Relaxed structures: Se

In pure Se, every Se atom was replaced by S or Te. Each began in the structure of Se, and the atoms and the lattice relaxed within its symmetry.

Se (P3221), relaxed in vdW-DF (SIESTA):
{"group": "P3_221", "cell": {"a": 4.435, "c": 5.225}, "sites": [["Se", "3b", 0, 0.2324, "5/6"]]}

S (P3221), relaxed in r2SCAN+D3(BJ) (VASP):
{"group": "P3_221", "cell": {"a": 4.428, "c": 4.384}, "sites": [["S", "3b", 0, 0.1897, "5/6"]]}

S (P3221), relaxed in LDA (ABINIT) (doubtful: it relaxed to a cell whose proportions differ from the given one's by over 8%):
{"group": "P3_221", "cell": {"a": 4.066, "c": 4.423}, "sites": [["S", "3b", 0, 0.2086, "5/6"]]}

S (P3221), relaxed in vdW-DF (SIESTA):
{"group": "P3_221", "cell": {"a": 4.468, "c": 4.536}, "sites": [["S", "3b", 0, 0.1957, "5/6"]]}

Te (P3221), relaxed in vdW-DF (SIESTA):
{"group": "P3_221", "cell": {"a": 4.662, "c": 6.034}, "sites": [["Te", "3b", 0, 0.2675, "5/6"]]}
